Relaxed structures: PbAg2SnS4

The crystal structure of PbAg2SnS4 was changed from I222 (form 1) to I222 (form 2) or Imma. The composition was held, and the atoms and the lattice relaxed within each structure's symmetry.

PbAg2SnS4 (I222), started as I222 (form 1), relaxed in r2SCAN (VASP):
{"group": "I222", "cell": {"a": 6.902, "b": 7.304, "c": 7.601}, "sites": [["Ag", "4i", 0, 0, 0.3057], ["Pb", "2b", 0, 0.5, 0.5], ["S", "8k", 0.2023, 0.3136, 0.1857], ["Sn", "2d", 0, 0.5, 0]]}

PbAg2SnS4 (I222), started as I222 (form 1), relaxed in PBEsol (VASP):
{"group": "I222", "cell": {"a": 6.825, "b": 6.973, "c": 7.637}, "sites": [["Ag", "4i", 0, 0, 0.3097], ["Pb", "2b", 0, 0.5, 0.5], ["S", "8k", 0.2049, 0.301, 0.182], ["Sn", "2d", 0, 0.5, 0]]}

PbAg2SnS4 (Imma), relaxed in PBEsol (VASP):
{"group": "Imma", "cell": {"a": 7.643, "b": 7.759, "c": 10.914}, "sites": [["Ag", "4a", 0, 0, 0], ["Ag", "4c", 0.25, 0.25, 0.25], ["Pb", "4b", 0, 0, 0.5], ["S", "8h", 0, 0.0006, 0.2415], ["S", "8i", 0.2319, 0.25, 0.9991], ["Sn", "4d", 0.25, 0.25, 0.75]]}
